Crystal record: TaTiPt10 (Pmmm)

TaTiPt10 was modelled from TiIr5 (Cmmm) by making a 1 + 1 superlattice of Ti and Ta (100) planes, then replacing Ir by Pt.

Structure relaxed by r2SCAN in the program VASP. Also run on that structure: the hybrid HSE06 (VASP). Relaxed separately: PBEsol (VASP) and the machine-learned potential SevenNet-0.

Computing times, on virtual CPUs of a shared Intel Xeon server
Method | k-points | One run
r2SCAN (VASP) | 8×8×3 | not given
r2SCAN (GPAW) | 8×8×3 | 5.7 min on 8 CPUs
PBEsol (VASP) | 8×8×3 | not given
r2SCAN-L (VASP) | 8×8×3 | not given
HSE06 (VASP) | 8×8×4 | not given
SevenNet-0 | n/a | under 1 s on 1 CPU
One run is the wall time to compute the 12-atom cell from scratch, at fixed geometry with those k-points, plus any analysis of its bands, orbitals and charges, which differs between methods. HSE06 (VASP) takes its exact exchange from every second k-point along each axis.

HSE06 tends to make a metal's bands too wide and its moments too large, so a GGA is often nearer to measurement. The density of states is a broadened average over interpolated bands, and can be 20% or more from the value at the Fermi level itself.

data_TaTiPt10
_symmetry_space_group_name_H-M 'Pmmm'
_symmetry_Int_Tables_number 47
_cell_length_a 3.905
_cell_length_b 3.995
_cell_length_c 11.847
_cell_angle_alpha 90
_cell_angle_beta 90
_cell_angle_gamma 90
loop_
_atom_site_label
_atom_site_fract_x
_atom_site_fract_y
_atom_site_fract_z
Ta1 0 0 0
Ti1 0.5 0 0.5
Pt1 0 0.5 0.5
Pt2 0.5 0.5 0
Pt3 0 0 0.3434
Pt4 0.5 0 0.1602
Pt5 0 0.5 0.1655
Pt6 0.5 0.5 0.3357

At 0 K, SevenNet-0 finds no imaginary vibration in a supercell of 48 atoms.

Property | r2SCAN | HSE06 | PBEsol | SevenNet-0
Formation energy (eV/atom) | −0.611 | n/a | −0.583 | −0.578
Volume per atom (Å³) | 15.40 | n/a | 15.09 | 15.79
Bulk modulus (GPa) | n/a | n/a | n/a | 217
Density of states within 0.4 eV of E_F (states/eV per atom) | 0.71 | 0.54 | 0.74 | n/a

It has no band gap in r2SCAN, and the states at the Fermi level are mainly Pt d. It has none in HSE06 either.